TaNb3C4 (P-6m2)

This crystal was derived from TaNb3N4 (P3m1; itself made from NbN by substitution) by replacing N by C.

We optimised the atoms and lattice with plane-wave PBE in VASP, keeping the symmetry. For comparison we relaxed it with the machine-learned potential PET-OMAD-S.

Computing times, on virtual CPUs of a shared server
Method | k-points | One run
PBE (VASP) | 13×13×3 | 2.1 min on 1 CPU
PET-OMAD-S | n/a | under 1 s on 1 CPU
One run is the wall time to compute the 8-atom cell from scratch, at fixed geometry with those k-points, plus any analysis of its bands, orbitals and charges, which differs between methods.

The cell's proportions changed by 60% as it relaxed. The density of states is a broadened average over interpolated bands, and can be 20% or more from the value at the Fermi level itself. The formation energy's elemental references include diamond-cubic C.

{"space_group": "P-6m2 (No. 187)", "abc_angstrom": [3.72, 3.72, 8.829], "angles": [90, 90, 120], "sites": [["C", "2h", 0.3333, 0.6667, 0.2508], ["C", "1e", 0.6667, 0.3333, 0], ["C", "1f", 0.6667, 0.3333, 0.5], ["Nb", "2i", 0.6667, 0.3333, 0.2493], ["Nb", "1c", 0.3333, 0.6667, 0], ["Ta", "1d", 0.3333, 0.6667, 0.5]]}

At 0 K, PET-OMAD-S finds no imaginary vibration in a supercell of 32 atoms.

Method | Formation energy (eV/atom) | Volume per atom (Å³) | Bulk modulus (GPa) | Density of states at E_F (states/eV per atom)
PBE | −0.474 | 13.23 | n/a | 0.50
PET-OMAD-S | −0.432 | 12.93 | 234 | n/a

It has no band gap in PBE, and the states at the Fermi level are mainly Nb d and Ta d.

A sample of this composition has been made, with a cell that fits Fm-3m (Demirskyi et al., 2022).